Relaxed structures: Zr3Co2Ga4

Films of Zr3Co2Ga4 were cut with (010) or (110) faces. Each has the bulk's composition, and bare surfaces. Indices refer to the conventional cell of the ordered crystal (C2/m). The in-plane lattice was held at the bulk's, and all atoms relaxed.

Zr3Co2Ga4 (C2/m), relaxed in PBEsol:
{"group": "C2/m", "cell": {"a": 9.918, "b": 4.051, "c": 7.715, "beta": 110.59}, "sites": [["Co", "4i", 0.1859, 0.5, 0.366], ["Ga", "4i", 0.0784, 0, 0.3918], ["Ga", "4i", 0.2107, 0.5, 0.0711], ["Zr", "2a", 0, 0, 0], ["Zr", "4i", 0.1395, 0.5, 0.683]]}

The (010) surface of Zr3Co2Ga4 (C2/m), 8.1 Å film, relaxed in r2SCAN:
36
Lattice="7.76 0.029 0 -3.4735 9.3744 0 0 0 19.0764" pbc="T T F"
Ga -0.256 2.375 6.151
Ga 3.375 4.425 6.205
Ga 0.911 4.978 6.205
Ga 4.542 7.029 6.151
Zr 4.597 1.794 6.573
Zr -0.31 7.61 6.573
Co 2.04 2.469 6.659
Co 2.247 6.935 6.659
Zr -1.737 4.687 6.824
Ga 2.675 0.808 8.295
Ga 1.611 8.595 8.295
Ga 6.295 2.678 8.522
Co 3.879 3.108 8.506
Co 0.408 6.296 8.506
Ga -2.009 6.726 8.522
Zr 0 0 8.558
Zr 1.233 3.423 8.731
Zr 3.054 5.98 8.731
Zr 4.79 1.293 10.345
Zr -0.504 8.11 10.345
Zr -1.737 4.687 10.518
Co 2.145 1.609 10.57
Ga -0.272 2.039 10.555
Ga 4.559 7.365 10.555
Co 2.142 7.795 10.57
Ga 3.348 3.908 10.781
Ga 0.939 5.495 10.781
Zr 0 0 12.253
Co 3.983 2.248 12.418
Co 0.303 7.156 12.418
Zr 1.427 2.922 12.504
Zr 2.86 6.481 12.504
Ga 2.648 0.291 12.871
Ga 6.279 2.341 12.926
Ga -1.993 7.062 12.926
Ga 1.638 9.112 12.871

The (010) surface of Zr3Co2Ga4 (C2/m), 8.1 Å film, relaxed in PBEsol:
36
Lattice="7.7155 -0.0001 0 -3.4884 9.2846 0 0 0 19.0764" pbc="T T F"
Ga -0.251 2.333 6.157
Ga 3.347 4.37 6.216
Ga 0.88 4.914 6.216
Ga 4.478 6.952 6.157
Zr 4.578 1.705 6.577
Zr -0.351 7.58 6.577
Co 2.055 2.4 6.668
Co 2.172 6.884 6.668
Zr -1.744 4.642 6.86
Ga 2.667 0.779 8.337
Ga 1.56 8.505 8.337
Ga 6.261 2.591 8.511
Co 3.877 3.092 8.479
Co 0.35 6.192 8.479
Ga -2.034 6.694 8.511
Zr 0 0 8.585
Zr 1.228 3.36 8.725
Zr 2.999 5.925 8.725
Zr 4.743 1.282 10.351
Zr -0.516 8.002 10.351
Zr -1.744 4.642 10.491
Co 2.095 1.55 10.598
Ga -0.29 2.051 10.566
Ga 4.517 7.233 10.566
Co 2.132 7.735 10.598
Ga 3.304 3.863 10.74
Ga 0.923 5.422 10.74
Zr 0 0 12.217
Co 3.916 2.242 12.408
Co 0.311 7.043 12.408
Zr 1.393 2.937 12.499
Zr 2.834 6.347 12.499
Ga 2.625 0.272 12.86
Ga 6.222 2.309 12.92
Ga -1.995 6.975 12.92
Ga 1.602 9.013 12.86

The (110) surface of Zr3Co2Ga4 (C2/m), 14.9 Å film, relaxed in r2SCAN:
36
Lattice="7.76 0.0266 0 -1.7368 5.1097 0 0 0 26.8156" pbc="T T F"
Ga -0.369 1.147 6.636
Zr 4.624 0.509 6.689
Co 1.959 0.874 6.977
Ga 3.256 2.904 7.277
Zr 5.975 3.428 7.959
Ga 0.998 4.035 7.99
Ga 6.199 0.813 8.933
Co 3.814 1.151 8.908
Zr 1.176 1.419 9.183
Zr 3.057 3.83 10.178
Co 0.462 4.209 10.317
Ga 5.823 4.479 10.518
Ga 3.235 1.14 11.219
Zr 5.992 1.863 11.533
Ga 1.005 2.523 11.856
Ga 4.442 4.344 12.635
Co 2.064 4.524 12.682
Zr -0.539 4.947 12.895
Zr 3.061 2.229 13.92
Co 0.457 2.651 14.133
Ga 5.84 2.858 14.181
Ga 1.517 4.653 14.96
Zr 6.027 0.23 15.282
Ga 1.023 0.926 15.596
Ga 4.459 2.723 16.298
Co 2.06 2.967 16.499
Zr -0.536 3.346 16.638
Zr 3.082 0.647 17.632
Co 0.445 0.915 17.908
Ga 5.819 1.28 17.883
Ga 1.524 3.141 18.825
Zr 4.307 3.775 18.857
Ga -0.734 4.271 19.538
Co 2.3 1.192 19.839
Zr -0.366 1.557 20.127
Ga 4.627 0.919 20.18

The (110) surface of Zr3Co2Ga4 (C2/m), 14.9 Å film, relaxed in PBEsol:
36
Lattice="7.7155 0 0 -1.7442 5.065 0 0 0 26.8156" pbc="T T F"
Zr 4.61 0.541 6.722
Ga -0.342 1.209 6.657
Co 1.974 0.886 7.001
Ga 3.256 2.916 7.323
Zr 5.947 3.399 8.014
Ga 0.99 3.998 8.012
Ga 6.182 0.797 8.948
Co 3.812 1.149 8.935
Zr 1.184 1.412 9.195
Zr 3.031 3.8 10.202
Co 0.439 4.174 10.33
Ga 5.777 4.439 10.544
Ga 3.219 1.138 11.236
Zr 5.952 1.836 11.534
Ga 0.99 2.485 11.854
Ga 4.404 4.299 12.646
Co 2.044 4.48 12.693
Zr -0.547 4.896 12.903
Zr 3.03 2.2 13.913
Co 0.439 2.616 14.123
Ga 5.794 2.797 14.169
Ga 1.493 4.611 14.962
Zr 5.991 0.195 15.281
Ga 1.009 0.893 15.58
Ga 4.421 2.657 16.272
Co 2.044 2.922 16.486
Zr -0.548 3.296 16.614
Zr 3.043 0.619 17.621
Co 0.415 0.882 17.88
Ga 5.76 1.234 17.867
Ga 1.493 3.098 18.803
Zr 4.251 3.697 18.802
Ga -0.773 4.18 19.493
Co 2.254 1.146 19.814
Zr -0.383 1.49 20.094
Ga 4.569 0.822 20.158
